Relaxed structures: SnSi4C5

One point defect at a time was put into SnSi4C5: C vacancy (site 2 of 5); Si-on-C antisite (site 2 of 5); Si vacancy (site 2 of 4). The perfect cell has 40 atoms. Its lattice was held, and the atoms relaxed.

A neutral C vacancy (site 2 of 5) in SnSi4C5 (P3m1), 40-atom cell, relaxed in PBEsol (VASP):
{"group": "P3m1", "cell": {"a": 6.349, "c": 13.062}, "sites": [["C", "1b", "1/3", "2/3", 0.1585], ["C", "1b", "1/3", "2/3", 0.7285], ["C", "1c", "2/3", "1/3", 0.5401], ["C", "1c", "2/3", "1/3", 0.9706], ["C", "3d", 0.1658, 0.3316, 0.5386], ["C", "3d", 0.1666, 0.3332, 0.9687], ["C", "3d", 0.3312, 0.1656, 0.1608], ["C", "3d", 0.3336, 0.1668, 0.7289], ["C", "3d", 0.502, 0.0041, 0.3479], ["Si", "1a", 0, 0, 0.2181], ["Si", "1b", "1/3", "2/3", 0.0139], ["Si", "1b", "1/3", "2/3", 0.5866], ["Si", "1c", "2/3", "1/3", 0.3963], ["Si", "3d", 0.1741, 0.3483, 0.3936], ["Si", "3d", 0.3311, 0.1655, 0.0154], ["Si", "3d", 0.3339, 0.1669, 0.587], ["Si", "3d", 0.5004, 0.0007, 0.2042], ["Sn", "1c", "2/3", "1/3", 0.8013], ["Sn", "3d", 0.1666, 0.3333, 0.8005]]}

A neutral Si-on-C antisite (site 2 of 5) in SnSi4C5 (P3m1), 40-atom cell, relaxed in PBEsol (VASP):
{"group": "P3m1", "cell": {"a": 6.349, "c": 13.062}, "sites": [["C", "1b", "1/3", "2/3", 0.1577], ["C", "1b", "1/3", "2/3", 0.7367], ["C", "1c", "2/3", "1/3", 0.5418], ["C", "1c", "2/3", "1/3", 0.9616], ["C", "3d", 0.1665, 0.333, 0.9681], ["C", "3d", 0.1706, 0.3411, 0.5468], ["C", "3d", 0.3314, 0.1657, 0.7298], ["C", "3d", 0.3419, 0.171, 0.1524], ["C", "3d", 0.5003, 0.0005, 0.3497], ["Si", "1a", 0, 0, 0.1827], ["Si", "1a", 0, 0, 0.3479], ["Si", "1b", "1/3", "2/3", 0.0129], ["Si", "1b", "1/3", "2/3", 0.5975], ["Si", "1c", "2/3", "1/3", 0.3977], ["Si", "3d", 0.0004, 0.5002, 0.2044], ["Si", "3d", 0.1834, 0.3667, 0.4036], ["Si", "3d", 0.333, 0.1665, 0.589], ["Si", "3d", 0.3384, 0.1692, 0.0096], ["Sn", "1c", "2/3", "1/3", 0.797], ["Sn", "3d", 0.1656, 0.3311, 0.802]]}

A neutral Si vacancy (site 2 of 4) in SnSi4C5 (P3m1), 40-atom cell, relaxed in PBEsol (VASP):
{"group": "P3m1", "cell": {"a": 6.349, "c": 13.062}, "sites": [["C", "1a", 0, 0, 0.1663], ["C", "1a", 0, 0, 0.7308], ["C", "1b", "1/3", "2/3", 0.5402], ["C", "1b", "1/3", "2/3", 0.9687], ["C", "1c", "2/3", "1/3", 0.3499], ["C", "3d", 0.0008, 0.5004, 0.1599], ["C", "3d", 0.0009, 0.5005, 0.7286], ["C", "3d", 0.1668, 0.3337, 0.3499], ["C", "3d", 0.3332, 0.1666, 0.541], ["C", "3d", 0.3875, 0.1937, 0.9622], ["Si", "1a", 0, 0, 0.5874], ["Si", "1b", "1/3", "2/3", 0.3959], ["Si", "1c", "2/3", "1/3", 0.2055], ["Si", "3d", 0.0011, 0.5005, 0.5872], ["Si", "3d", 0.005, 0.5025, 0.0175], ["Si", "3d", 0.1649, 0.3298, 0.2042], ["Si", "3d", 0.3327, 0.1663, 0.3961], ["Sn", "1b", "1/3", "2/3", 0.8007], ["Sn", "3d", 0.3352, 0.1676, 0.8005]]}
